Relaxed structures: WSeTe

In WSeTe, every W atom was replaced by Mo or Re. Each began in the structure of WSeTe, and the atoms and the lattice relaxed within its symmetry.

ReSeTe (P-6m2), held on the lattice of WSeTe, spin-polarized, relaxed in rev-vdW-DF2 (VASP):
{"group": "P-6m2", "cell": {"a": 3.415, "c": 13.619}, "sites": [["Re", "1a", 0, 0, 0], ["Re", "1d", "1/3", "2/3", 0.5], ["Se", "2g", 0, 0, 0.3832], ["Te", "2h", "1/3", "2/3", 0.1373]]}
